KLaNbRuO6 (F-43m)

This crystal was built from KLaHfTiO6 (F-43m) by replacing Ti by Ru, then replacing Hf by Nb.

Method
PBEsol: plane-wave DFT (VASP), gave the structure
MACE-MPA-0: machine-learned potential, relaxed for itself
r2SCAN: meta-GGA DFT (VASP), at the PBEsol geometry

Computing times, on virtual CPUs of a shared server
Method | k-points | One run
PBEsol (VASP) | 7×7×7 | 3.2 min on 2 CPUs
r2SCAN (VASP) | 7×7×7 | 5.8 min on 2 CPUs
MACE-MPA-0 | n/a | under 1 s on 1 CPU
One run is the wall time to compute the 10-atom cell from scratch, at fixed geometry with those k-points, plus any analysis of its bands, orbitals and charges, which differs between methods.

A machine-learned potential finds that this structure, once disturbed, distorts and gains at least 17 meV per atom. The density of states is a broadened average over interpolated bands, and can be 20% or more from the value at the Fermi level itself. PBEsol often misses the gap of magnetic compounds like this one. Bulk KLaNbRuO6 was computed with parallel spins. At its relaxed geometry under PBEsol, one antiparallel start ends about 30 meV per magnetic atom higher, and no other order was tried.

Properties
Property | PBEsol | MACE-MPA-0 | r2SCAN
Formation energy (eV/atom) | −2.419 | −2.379 | n/a
Spin moment per atom (μB) | 0.06 | n/a | 0.10
Volume per atom (Å³) | 12.26 | 12.94 | n/a
Density of states at E_F (states/eV per atom) | 0.39 | n/a | 0.27

It has no band gap in PBEsol, and the states at the Fermi level are mainly Ru d and O p.

Stability
At 0 K, MACE-MPA-0 finds it unstable, with imaginary vibration at the zone centre (down to 165i cm⁻¹).

Structure
data_KLaNbRuO6
_symmetry_space_group_name_H-M 'F-43m'
_symmetry_Int_Tables_number 216
_cell_length_a 7.886
_cell_length_b 7.886
_cell_length_c 7.886
_cell_angle_alpha 90
_cell_angle_beta 90
_cell_angle_gamma 90
loop_
_atom_site_label
_atom_site_fract_x
_atom_site_fract_y
_atom_site_fract_z
O1 0 0 0.2493
K1 0.25 0.25 0.25
Ru1 0 0 0.5
La1 0.25 0.25 0.75
Nb1 0 0 0